Relaxed structures: Ba2PI

In Ba2PI, every Ba atom was replaced by Ca or Sr. Each began in the structure of Ba2PI, and the atoms and the lattice relaxed within its symmetry.

Ba2PI (P-3m1), relaxed in PBEsol (GPAW):
{"group": "P-3m1", "cell": {"a": 4.584, "c": 8.512}, "sites": [["Ba", "2d", "1/3", "2/3", 0.2006], ["I", "1b", 0, 0, 0.5], ["P", "1a", 0, 0, 0]]}

Ba2PI (P-3m1), relaxed in vdW-DF-cx (Quantum ESPRESSO):
{"group": "P-3m1", "cell": {"a": 4.571, "c": 8.534}, "sites": [["Ba", "2d", "1/3", "2/3", 0.2005], ["I", "1b", 0, 0, 0.5], ["P", "1a", 0, 0, 0]]}

Ca2PI (P-3m1), relaxed in PBEsol (GPAW):
{"group": "P-3m1", "cell": {"a": 4.177, "c": 7.813}, "sites": [["Ca", "2d", "1/3", "2/3", 0.1867], ["I", "1b", 0, 0, 0.5], ["P", "1a", 0, 0, 0]]}

Ca2PI (P-3m1), relaxed in vdW-DF-cx (Quantum ESPRESSO):
{"group": "P-3m1", "cell": {"a": 4.18, "c": 7.836}, "sites": [["Ca", "2d", "1/3", "2/3", 0.1869], ["I", "1b", 0, 0, 0.5], ["P", "1a", 0, 0, 0]]}

Sr2PI (P-3m1), relaxed in PBEsol (GPAW):
{"group": "P-3m1", "cell": {"a": 4.388, "c": 8.145}, "sites": [["I", "1b", 0, 0, 0.5], ["P", "1a", 0, 0, 0], ["Sr", "2d", "1/3", "2/3", 0.1927]]}

Sr2PI (P-3m1), relaxed in vdW-DF-cx (Quantum ESPRESSO):
{"group": "P-3m1", "cell": {"a": 4.386, "c": 8.165}, "sites": [["I", "1b", 0, 0, 0.5], ["P", "1a", 0, 0, 0], ["Sr", "2d", "1/3", "2/3", 0.1929]]}

Sr2PI (P-3m1), held on the lattice of Ba2PI, relaxed in r2SCAN (VASP):
{"group": "P-3m1", "cell": {"a": 4.649, "c": 8.651}, "sites": [["I", "1b", 0, 0, 0.5], ["P", "1a", 0, 0, 0], ["Sr", "2d", "1/3", "2/3", 0.182]]}

Sr2PI (P-3m1), held on the lattice of Ba2PI, relaxed in PBEsol (GPAW):
{"group": "P-3m1", "cell": {"a": 4.584, "c": 8.512}, "sites": [["I", "1b", 0, 0, 0.5], ["P", "1a", 0, 0, 0], ["Sr", "2d", "1/3", "2/3", 0.1839]]}

Sr2PI (P-3m1), held on the lattice of Ba2PI, relaxed in vdW-DF-cx (Quantum ESPRESSO):
{"group": "P-3m1", "cell": {"a": 4.571, "c": 8.535}, "sites": [["I", "1b", 0, 0, 0.5], ["P", "1a", 0, 0, 0], ["Sr", "2d", "1/3", "2/3", 0.1845]]}
